Crystal record: NaAuS2 (C2/m)

This crystal was modelled from NaAuO2 (C2/m) by replacing O by S.

How was it computed?
The geometry is from PBEsol (VASP, 520 eV cutoff) under symmetry constraints. Single-point runs followed with the hybrid HSE06 (VASP).

Computing times, on virtual CPUs of a shared Intel Xeon server
Method | k-points | One run
PBEsol (VASP) | 12×12×6 | 2.3 min on 1 CPU
r2SCAN (VASP) | 12×12×6 | 10 min on 1 CPU
TM (VASP) | 12×12×6 | 2.5 min on 4 CPUs
HSE06 (VASP) | 12×12×6 | 36 min on 16 CPUs
B1WC (VASP) | 7×7×3 | 2.9 min on 16 CPUs
One run is the wall time to compute the 4-atom cell from scratch, at fixed geometry with those k-points, plus any analysis of its bands, orbitals and charges, which differs between methods. HSE06 (VASP) takes its exact exchange from every second k-point along each axis.

The cell's proportions changed by 23% as it relaxed. The HSE06 k-mesh misses a band edge, which was reached by a step of 0.13 eV along the PBEsol bands. The formation energy's elemental references include the S8 molecule. For the thermal conductivity, force constants were fitted to randomly displaced supercells, with k-meshes of their own, for the phonons' Boltzmann equation with three-phonon, four-phonon and isotope scattering. The crystal is perfect, ordered and at its 0 K volume, and conduction and scattering by electrons are left out. With PBEsol, half of about 90 measured crystals came within a fifth and nine in ten within a factor of 1.7, not counting the softest and most anharmonic, for which no value is given. A learned potential lacks long-range dipole forces, and is typically 10 to 25% from DFT.

What does the calculation predict?
Property | PBEsol | HSE06
Band gap (eV) | 0.17 | 0.76
Formation energy (eV/atom) | −0.508 | n/a
Volume per atom (Å³) | 22.57 | n/a
Mean lattice thermal conductivity at 300 K (W/(m K)) | 5.3 | n/a

Local-orbital vdW-DF in the program SIESTA disagrees on the volume per atom, giving 24.67 Å³.

What is known of its stability?
At 0 K, PBEsol finds no imaginary vibration at the zone centre, though the machine-learned potential PET-OMAD-S finds a vibration that is very soft or unstable.

Where are the atoms?
The crystal is monoclinic (C2/m). Its primitive cell in POSCAR format:
NaAuS2
1.0
4.391 -1.7733 0.0342
4.391 1.7733 0.0342
-3.8029 0 5.768
S Na Au
2 1 1
Direct
0.3839 0.3839 0.2328
0.6161 0.6161 0.7672
0 0 0
0 0 0.5